Crystal record: ZnPb3O4 (Amm2)

This crystal was modelled from BaO (P42/mnm) by replacing 25% of the Ba by Sr in an ordered pattern, then replacing Sr by Zn, then replacing Ba by Pb.

How was it computed?
We optimised the atoms and lattice with plane-wave HSE06 in VASP, keeping the symmetry. We then ran G0W0@r2SCAN (VASP) on the result. For comparison we relaxed it with r2SCAN (VASP).

Computing times, on virtual CPUs of a shared Intel Xeon server
Method | k-points | One run
HSE06 (VASP) | 2×2×4 | 5.4 min on 6 CPUs
r2SCAN (VASP) | 4×4×7 | 4.7 min on 2 CPUs
mBJ (VASP) | 4×4×7 | 19 min on 1 CPU
DD-r2SCANH (VASP) | 2×2×4 | 1.8 min on 6 CPUs
G0W0@r2SCAN (VASP) | 2×2×4 | 21 min on 16 CPUs
evGW0@r2SCAN (VASP) | 2×2×4 | 7.5 min on 16 CPUs
G0W0+BSE (VASP) | 4×4×7 | 10 min on 16 CPUs
One run is the wall time to compute the 8-atom cell from scratch, at fixed geometry with those k-points, plus any analysis of its bands, orbitals and charges, which differs between methods. One run of DD-r2SCANH (VASP) leaves out the run for its permittivity. Semilocal runs correct the energies, forces and stresses of HSE06 (VASP) for a coarse k-mesh, and a single run's time leaves them out. The time of a method with +BSE in its name includes its semilocal bands and screening, but not the run whose gap it borrows.

A machine-learned potential finds that this structure, once disturbed, distorts and gains at least 108 meV per atom. The G0W0@r2SCAN gap is rough, as its basis and k-mesh aren't fully converged. Spin-orbit coupling is left out of the properties listed below, though the crystal holds Pb. Optical values are for the mean permittivity over polarisations, from direct transitions, broadened by 0.1 eV or more, and lack excitons, local fields and phonons. They have a k-mesh of their own (8×8×12), which can leave them a few per cent off. For G0W0@r2SCAN they come from the transitions of r2SCAN, all moved by the difference between the direct gaps, which can jump by a few tenths of an eV where that gap changes its k-point or its bands. For HSE06 they come from its own bands, often on a coarser mesh. The onset of absorption is not the band gap. In tests on known crystals, it was typically 23% too low in PBEsol and 8% too low in r2SCAN, but 9% too high with the hybrid HSE06. The HSE06 k-mesh is coarse, which can put its gap about 0.1 eV off.

Where are the atoms?
The crystal is orthorhombic, Amm2 (No. 38), with a = 3.706 Å, b = 9.431 Å, c = 8.976 Å. Its sites are O 4d (0, 0.167, 0.036), 2b (1/2, 0, 0.663), 2b (1/2, 0, 0.278); Zn 2a (0, 0, 0.184); Pb 2a (0, 0, 0.834), 4e (1/2, 0.185, 0.485).

What does the calculation predict?
Property | Method and value
Band gap (eV) | HSE06 gives 1.30, G0W0@r2SCAN gives 1.01, r2SCAN gives 0.60
Formation energy (eV/atom) | HSE06 gives −0.902, r2SCAN gives −1.072
Volume per atom (Å³) | HSE06 gives 19.61, r2SCAN gives 19.37
Onset of strong absorption (10 per μm), in eV | HSE06 gives 2.63, G0W0@r2SCAN gives 2.40, r2SCAN gives 2.14

In HSE06 the gap is indirect; the valence edge is mainly O p and Pb s; the conduction edge is mainly Pb p. The self-consistent evGW0@r2SCAN in the program VASP gives a band gap of 0.90 eV.

What is known of its stability?
At 0 K, PBEsol in the program VASP finds it unstable, with imaginary vibration at the zone centre (down to 126i cm⁻¹).